Relaxed structures: InAlN2

In InAlN2, every In atom was replaced by Sc, Ga or Y. Each began in the structure of InAlN2, and the atoms and the lattice relaxed within its symmetry.

InAlN2 (P-6m2), unstable to distortion according to a learned potential, relaxed in LDA (Quantum ESPRESSO):
{"group": "P-6m2", "cell": {"a": 3.522, "c": 4.557}, "sites": [["Al", "1a", 0, 0, 0], ["In", "1f", "2/3", "1/3", 0.5], ["N", "1b", 0, 0, 0.5], ["N", "1e", "2/3", "1/3", 0]]}

ScAlN2 (P-6m2), relaxed in LDA (Quantum ESPRESSO):
{"group": "P-6m2", "cell": {"a": 3.485, "c": 4.291}, "sites": [["Al", "1a", 0, 0, 0], ["N", "1b", 0, 0, 0.5], ["N", "1e", "2/3", "1/3", 0], ["Sc", "1f", "2/3", "1/3", 0.5]]}

GaAlN2 (P-6m2), unstable to distortion according to a learned potential, relaxed in LDA (Quantum ESPRESSO):
{"group": "P-6m2", "cell": {"a": 3.277, "c": 4.373}, "sites": [["Al", "1a", 0, 0, 0], ["Ga", "1f", "2/3", "1/3", 0.5], ["N", "1b", 0, 0, 0.5], ["N", "1e", "2/3", "1/3", 0]]}

ScAlN2 (P-6m2), held on the lattice of InAlN2, relaxed in LDA (Quantum ESPRESSO):
{"group": "P-6m2", "cell": {"a": 3.522, "c": 4.557}, "sites": [["Al", "1a", 0, 0, 0], ["N", "1b", 0, 0, 0.5], ["N", "1e", "2/3", "1/3", 0], ["Sc", "1f", "2/3", "1/3", 0.5]]}
